Relaxed structures: Cd3SeTe2

One point defect at a time was put into Cd3SeTe2: Te-on-Se antisite (site 2 of 2); Cd vacancy (site 6 of 6). The perfect cell has 24 atoms. Its lattice was held, and the atoms relaxed.

Cd3SeTe2 (Pm), relaxed in PBEsol (GPAW):
{"group": "Pm", "cell": {"a": 7.748, "b": 4.492, "c": 10.962, "beta": 90.22}, "sites": [["Cd", "1a", 0.0017, 0, 0.0189], ["Cd", "1a", 0.3192, 0, 0.6536], ["Cd", "1a", 0.6782, 0, 0.329], ["Cd", "1b", 0.1561, 0.5, 0.337], ["Cd", "1b", 0.4978, 0.5, 0.9941], ["Cd", "1b", 0.8476, 0.5, 0.6669], ["Se", "1a", 0.0044, 0, 0.2591], ["Se", "1b", 0.1651, 0.5, 0.5784], ["Te", "1a", 0.3255, 0, 0.9089], ["Te", "1a", 0.6682, 0, 0.5834], ["Te", "1b", 0.4963, 0.5, 0.2485], ["Te", "1b", 0.84, 0.5, 0.9221]]}

A neutral Te-on-Se antisite (site 2 of 2) in Cd3SeTe2 (Pm), 24-atom cell, relaxed in PBEsol (GPAW):
24
Lattice="-7.7481 -4.4922 -0.0151 7.7481 -4.4922 0.0151 0.0214 -4.4922 10.9617" pbc="T T T"
Cd 3.866 -2.246 0.013
Cd 3.858 -6.738 0.079
Te -1.256 -6.738 0.832
Te -1.24 -2.246 0.853
Te -5.207 -4.51 0.958
Te 2.541 -4.474 0.973
Cd -1.273 -6.738 3.602
Cd -1.179 -2.246 3.639
Cd -5.222 -4.585 3.744
Cd 2.526 -4.4 3.759
Te -2.559 -8.991 4.566
Se -6.477 -6.738 4.623
Te 1.29 -6.738 4.628
Te -2.559 -4.486 4.566
Cd 1.23 -11.23 7.284
Cd -2.474 -8.97 7.35
Cd 1.207 -6.738 7.398
Cd -2.474 -4.507 7.35
Se 0.04 -9.003 8.157
Te -3.885 -6.738 8.236
Te 3.883 -6.738 8.215
Se 0.04 -4.473 8.157
Cd 0.033 -8.99 10.782
Cd 0.033 -4.487 10.782

A neutral Cd vacancy (site 6 of 6) in Cd3SeTe2 (Pm), 24-atom cell, relaxed in PBEsol (GPAW):
23
Lattice="-7.7481 -4.4922 -0.0151 7.7481 -4.4922 0.0151 0.0214 -4.4922 10.9617" pbc="T T T"
Cd -3.934 -6.634 0.059
Cd -3.934 -2.35 0.059
Te -1.24 -6.745 0.893
Te -1.24 -2.24 0.893
Te 2.564 -4.492 1.008
Te -5.215 -4.492 1.282
Cd -1.117 -6.62 3.754
Cd -1.117 -2.364 3.754
Cd 2.359 -4.492 3.883
Te -2.566 -8.984 4.49
Se -6.396 -6.669 4.539
Te -2.786 -4.492 4.467
Se 1.352 -6.808 4.554
Cd -6.538 -6.762 7.141
Cd 1.21 -6.714 7.156
Cd -2.472 -4.492 7.244
Cd -2.454 -8.984 7.28
Se 0.069 -8.984 8.11
Se 0.041 -4.492 8.146
Te -3.89 -6.745 8.218
Te 3.858 -6.731 8.233
Cd -7.589 -8.984 10.781
Cd 0.053 -8.984 10.754
